Relaxed structures: Hf2TaNbGe2

In Hf2TaNbGe2, a fraction x of the Ge atoms was replaced by Si. Every composition used one cell of 12 atoms with 4 of these sites, and the atoms and the lattice relaxed.

Hf2TaNbGe2 (Immm), relaxed in HISS:
{"group": "Immm", "cell": {"a": 3.804, "b": 3.876, "c": 14.73}, "sites": [["Ge", "4i", 0, 0, 0.1348], ["Hf", "4i", 0, 0, 0.3228], ["Nb", "2d", 0, 0.5, 0], ["Ta", "2b", 0, 0.5, 0.5]]}

Hf4Ta2Nb2SiGe3 (C2), relaxed in PBEsol (doubtful: it relaxed to a cell whose proportions differ from the given one's by over 8%):
{"group": "C2", "cell": {"a": 5.393, "b": 14.631, "c": 5.394, "beta": 90.54}, "sites": [["Ge", "2a", 0, 0.1362, 0], ["Ge", "2a", 0, 0.8646, 0], ["Ge", "2b", 0, 0.364, 0.5], ["Hf", "2a", 0, 0.3234, 0], ["Hf", "2a", 0, 0.6768, 0], ["Hf", "2b", 0, 0.1765, 0.5], ["Hf", "2b", 0, 0.8209, 0.5], ["Nb", "4c", 0.2495, 0.5008, 0.2505], ["Si", "2b", 0, 0.6343, 0.5], ["Ta", "4c", 0.2491, 0.5009, 0.7492]]}

Hf4Ta2Nb2SiGe3 (C2), relaxed in HSE06:
{"group": "C2", "cell": {"a": 5.433, "b": 14.731, "c": 5.433, "beta": 91.11}, "sites": [["Ge", "2a", 0, 0.1353, 0], ["Ge", "2a", 0, 0.8655, 0], ["Ge", "2b", 0, 0.3648, 0.5], ["Hf", "2a", 0, 0.3233, 0], ["Hf", "2a", 0, 0.6769, 0], ["Hf", "2b", 0, 0.1766, 0.5], ["Hf", "2b", 0, 0.8208, 0.5], ["Nb", "4c", 0.2494, 0.5008, 0.2508], ["Si", "2b", 0, 0.6334, 0.5], ["Ta", "4c", 0.2487, 0.5009, 0.7489]]}

Hf2TaNbSiGe (C2/c), relaxed in PBEsol (doubtful: it relaxed to a cell whose proportions differ from the given one's by over 8%):
{"group": "C2/c", "cell": {"a": 5.382, "b": 14.591, "c": 5.384, "beta": 90.64}, "sites": [["Ge", "4e", 0, 0.3864, 0.75], ["Hf", "4e", 0, 0.0712, 0.25], ["Hf", "4e", 0, 0.4262, 0.25], ["Nb", "4d", 0.25, 0.25, 0.5], ["Si", "4e", 0, 0.116, 0.75], ["Ta", "4c", 0.25, 0.25, 0]]}

Hf2TaNbSiGe (C2/c), relaxed in HSE06:
{"group": "C2/c", "cell": {"a": 5.422, "b": 14.686, "c": 5.422, "beta": 91.19}, "sites": [["Ge", "4e", 0, 0.3855, 0.75], ["Hf", "4e", 0, 0.0712, 0.25], ["Hf", "4e", 0, 0.4262, 0.25], ["Nb", "4d", 0.25, 0.25, 0.5], ["Si", "4e", 0, 0.117, 0.75], ["Ta", "4c", 0.25, 0.25, 0]]}

Hf2TaNbSiGe (C2/c), relaxed in HISS:
{"group": "C2/c", "cell": {"a": 5.41, "b": 14.651, "c": 5.41, "beta": 91.27}, "sites": [["Ge", "4e", 0, 0.3853, 0.75], ["Hf", "4e", 0, 0.0711, 0.25], ["Hf", "4e", 0, 0.4263, 0.25], ["Nb", "4d", 0.25, 0.25, 0.5], ["Si", "4e", 0, 0.1171, 0.75], ["Ta", "4c", 0.25, 0.25, 0]]}

Hf4Ta2Nb2Si3Ge (C2), relaxed in PBEsol (doubtful: it relaxed to a cell whose proportions differ from the given one's by over 8%):
{"group": "C2", "cell": {"a": 5.372, "b": 14.553, "c": 5.372, "beta": 90.64}, "sites": [["Ge", "2a", 0, 0.864, 0], ["Hf", "2a", 0, 0.3216, 0], ["Hf", "2a", 0, 0.6761, 0], ["Hf", "2b", 0, 0.1783, 0.5], ["Hf", "2b", 0, 0.8218, 0.5], ["Nb", "4c", 0.2496, 0.5008, 0.2506], ["Si", "2a", 0, 0.1343, 0], ["Si", "2b", 0, 0.3659, 0.5], ["Si", "2b", 0, 0.6348, 0.5], ["Ta", "4c", 0.249, 0.5009, 0.7492]]}

Hf4Ta2Nb2Si3Ge (C2), relaxed in HSE06:
{"group": "C2", "cell": {"a": 5.411, "b": 14.645, "c": 5.411, "beta": 91.23}, "sites": [["Ge", "2a", 0, 0.8649, 0], ["Hf", "2a", 0, 0.3216, 0], ["Hf", "2a", 0, 0.6761, 0], ["Hf", "2b", 0, 0.1783, 0.5], ["Hf", "2b", 0, 0.8218, 0.5], ["Nb", "4c", 0.2495, 0.5008, 0.2507], ["Si", "2a", 0, 0.1333, 0], ["Si", "2b", 0, 0.3667, 0.5], ["Si", "2b", 0, 0.6339, 0.5], ["Ta", "4c", 0.2488, 0.5009, 0.749]]}

Hf2TaNbSi2 (Immm), relaxed in r2SCAN:
{"group": "Immm", "cell": {"a": 3.777, "b": 3.859, "c": 14.598}, "sites": [["Hf", "4i", 0, 0, 0.3223], ["Nb", "2d", 0, 0.5, 0], ["Si", "4i", 0, 0, 0.1343], ["Ta", "2b", 0, 0.5, 0.5]]}

Hf2TaNbSi2 (Immm), relaxed in PBEsol (doubtful: it relaxed to a cell whose proportions differ from the given one's by over 8%):
{"group": "Immm", "cell": {"a": 3.768, "b": 3.814, "c": 14.513}, "sites": [["Hf", "4i", 0, 0, 0.3221], ["Nb", "2d", 0, 0.5, 0], ["Si", "4i", 0, 0, 0.1345], ["Ta", "2b", 0, 0.5, 0.5]]}

Hf2TaNbSi2 (Immm), relaxed in HSE06:
{"group": "Immm", "cell": {"a": 3.774, "b": 3.863, "c": 14.599}, "sites": [["Hf", "4i", 0, 0, 0.3221], ["Nb", "2d", 0, 0.5, 0], ["Si", "4i", 0, 0, 0.1336], ["Ta", "2b", 0, 0.5, 0.5]]}

Hf2TaNbSi2 (Immm), relaxed in HISS:
{"group": "Immm", "cell": {"a": 3.762, "b": 3.86, "c": 14.565}, "sites": [["Hf", "4i", 0, 0, 0.3221], ["Nb", "2d", 0, 0.5, 0], ["Si", "4i", 0, 0, 0.1334], ["Ta", "2b", 0, 0.5, 0.5]]}
